Crystal record: ZrPtS2Te2 (Pm)

The starting structure is that of PtTe2 (P-3m1), with half of the Te replaced by S and half of the Pt replaced by Zr in one ordered arrangement.

The geometry is from rev-vdW-DF2 (VASP, 450 eV cutoff) under symmetry constraints.

Computing times, on virtual CPUs of a shared server
Method | k-points | One run
rev-vdW-DF2 (VASP) | 6×10×6 | 1.7 min on 4 CPUs
r2SCAN (VASP) | 6×10×6 | 3.6 min on 2 CPUs
One run is the wall time to compute the 6-atom cell from scratch, at fixed geometry with those k-points, plus any analysis of its bands, orbitals and charges, which differs between methods.

The density of states is a broadened average over interpolated bands, and can be 20% or more from the value at the Fermi level itself. The formation energy's elemental references include the S8 molecule.

The crystal is monoclinic (Pm). Its primitive cell in JSON:
{"lattice_angstrom": [[-0.0247, 0.0, -6.1647], [0.0, 3.775, 0.0], [6.1694, 0.0, 0.0312]], "species": ["S", "S", "Zr", "Te", "Te", "Pt"], "fractional": [[0.3559, 0.0, 0.8001], [0.833, 0.5, 0.712], [0.9614, 0.0, 0.9479], [0.1704, 0.5, 0.2592], [0.6535, 0.0, 0.2823], [0.5257, 0.5, 0.9985]]}

Formation energy (eV/atom): rev-vdW-DF2 gives −0.786
Volume per atom (Å³): rev-vdW-DF2 gives 23.93
Density of states at E_F (states/eV per atom): rev-vdW-DF2 gives 0.19

It has no band gap in rev-vdW-DF2.